Orthorhombic Sr3Fe2CuO8 from first principles

The starting structure is a calculated one, made by putting other elements into a structure from the Materials Project or the Crystallography Open Database and relaxing it with the learned potential PET-OMat.

How was it computed?
VASP relaxed the cell in r2SCAN, with PBE PAW potentials (O, Fe, Cu, Sr_sv), a 520 eV cutoff, Gaussian smearing of 0.1 eV. A copy was also relaxed with PBEsol (Quantum ESPRESSO) and the machine-learned potential CHGNet 0.3.0.

Computing times, on virtual CPUs of a shared AMD EPYC server
Method | k-points | One run
r2SCAN (VASP) | 8×3×8 | not given
r2SCAN (GPAW) | 8×3×8 | 17 min on 8 CPUs
PBEsol (Quantum ESPRESSO) | 8×3×8 | not given
r2SCAN-L (VASP) | 8×3×8 | not given
HSE06 (VASP) | 4×2×5 | not given
CHGNet 0.3.0 | n/a | under 1 s on 1 CPU
One run is the wall time to compute the 14-atom cell from scratch, at fixed geometry with those k-points, plus any analysis of its bands, orbitals and charges, which differs between methods.

r2SCAN tends to overstate a metal's moments. The spins were started parallel, and another order may lie lower.

Where are the atoms?
data_Sr3Fe2CuO8
_symmetry_space_group_name_H-M 'Pmmm'
_symmetry_Int_Tables_number 47
_cell_length_a 3.761
_cell_length_b 3.875
_cell_length_c 11.554
_cell_angle_alpha 90
_cell_angle_beta 90
_cell_angle_gamma 90
loop_
_atom_site_label
_atom_site_fract_x
_atom_site_fract_y
_atom_site_fract_z
O1 0.5 0 0.5
O2 0.5 0.5 0
O3 0.5 0 0.1662
O4 0 0.5 0.1689
O5 0.5 0.5 0.3375
Fe1 0.5 0.5 0.1678
Cu1 0.5 0.5 0.5
Sr1 0 0 0
Sr2 0 0 0.327

What does the calculation predict?
Formation energy (eV/atom): r2SCAN gives −2.196, PBEsol gives −2.023
Spin moment per atom (μB): r2SCAN gives 0.58, PBEsol gives 0.52
Volume per atom (Å³): r2SCAN gives 12.03, PBEsol gives 11.66, CHGNet 0.3.0 gives 12.67
Bulk modulus (GPa): CHGNet 0.3.0 gives 107

It has no band gap in r2SCAN, and the states at the Fermi level are mainly Fe d and O p. PBEsol+DMFT in the program w2dynamics has no result, as it moved more charge than its fixed density allows.

What is known of its stability?
At 0 K, CHGNet 0.3.0 finds it unstable, with imaginary vibration at the zone centre (down to 154i cm⁻¹).